Relaxed structures: GaAl3O6

A uniaxial stress strained GaAl3O6 along [11-20]. Positive strain is tensile. The atoms and the rest of the lattice relaxed, so that the only stress is the imposed one.

GaAl3O6 (R-3), relaxed in PBE (VASP):
{"group": "R-3", "cell": {"a": 4.872, "c": 26.518}, "sites": [["Al", "6c", 0, 0, 0.0725], ["Al", "6c", 0, 0, 0.1755], ["Al", "6c", 0, 0, 0.3249], ["Ga", "6c", 0, 0, 0.4282], ["O", "18f", 0.0013, 0.6894, 0.6261], ["O", "18f", 0.0128, 0.3061, 0.8745]]}

GaAl3O6 (R-3), -1% uniaxial strain along [11-20], relaxed in PBE (VASP):
{"group": "P-1", "cell": {"a": 4.824, "b": 4.873, "c": 9.282, "alpha": 75.01, "beta": 74.94, "gamma": 60.33}, "sites": [["Al", "2i", 0.0728, 0.5712, 0.2823], ["Al", "2i", 0.1745, 0.6764, 0.9738], ["Al", "2i", 0.326, 0.8235, 0.5251], ["Ga", "2i", 0.4281, 0.9298, 0.2158], ["O", "2i", 0.0632, 0.1858, 0.378], ["O", "2i", 0.1131, 0.9319, 0.1231], ["O", "2i", 0.1684, 0.3874, 0.8763], ["O", "2i", 0.3137, 0.1274, 0.6218], ["O", "2i", 0.3721, 0.5632, 0.3786], ["O", "2i", 0.4315, 0.3328, 0.1239]]}

GaAl3O6 (R-3), +1% uniaxial strain along [11-20], relaxed in PBE (VASP):
{"group": "P-1", "cell": {"a": 4.873, "b": 4.873, "c": 9.252, "alpha": 74.95, "beta": 74.95, "gamma": 60.65}, "sites": [["Al", "2i", 0.0714, 0.0722, 0.2828], ["Al", "2i", 0.1758, 0.1764, 0.9733], ["Al", "2i", 0.3244, 0.3238, 0.5255], ["Ga", "2i", 0.4298, 0.4283, 0.2151], ["O", "2i", 0.0635, 0.6857, 0.3783], ["O", "2i", 0.1135, 0.4316, 0.1233], ["O", "2i", 0.1674, 0.8879, 0.876], ["O", "2i", 0.3144, 0.6269, 0.6221], ["O", "2i", 0.3721, 0.0635, 0.3785], ["O", "2i", 0.4313, 0.8326, 0.1234]]}

GaAl3O6 (R-3), +2% uniaxial strain along [11-20], relaxed in PBE (VASP):
{"group": "P-1", "cell": {"a": 4.875, "b": 4.875, "c": 9.23, "alpha": 75.12, "beta": 75.1, "gamma": 61.3}, "sites": [["Al", "2i", 0.1771, 0.176, 0.9742], ["Al", "2i", 0.3228, 0.324, 0.527], ["Al", "2i", 0.4282, 0.4297, 0.2169], ["Ga", "2i", 0.0716, 0.0686, 0.2852], ["O", "2i", 0.0685, 0.3856, 0.377], ["O", "2i", 0.1263, 0.8148, 0.1224], ["O", "2i", 0.1857, 0.5635, 0.8783], ["O", "2i", 0.3328, 0.9311, 0.6233], ["O", "2i", 0.3885, 0.6669, 0.3757], ["O", "2i", 0.4362, 0.1285, 0.1213]]}

GaAl3O6 (R-3), +2% uniaxial strain along [11-20], other dimensions held, relaxed in PBE (VASP):
{"group": "P-1", "cell": {"a": 4.897, "b": 4.897, "c": 9.276, "alpha": 74.85, "beta": 74.85, "gamma": 60.99}, "sites": [["Al", "2i", 0.1766, 0.1757, 0.9743], ["Al", "2i", 0.3232, 0.3242, 0.5269], ["Al", "2i", 0.4279, 0.4292, 0.2169], ["Ga", "2i", 0.0718, 0.0694, 0.2852], ["O", "2i", 0.0689, 0.3858, 0.3769], ["O", "2i", 0.1265, 0.8149, 0.1222], ["O", "2i", 0.1858, 0.5635, 0.8783], ["O", "2i", 0.3326, 0.931, 0.6234], ["O", "2i", 0.3882, 0.667, 0.3759], ["O", "2i", 0.4359, 0.1284, 0.1215]]}
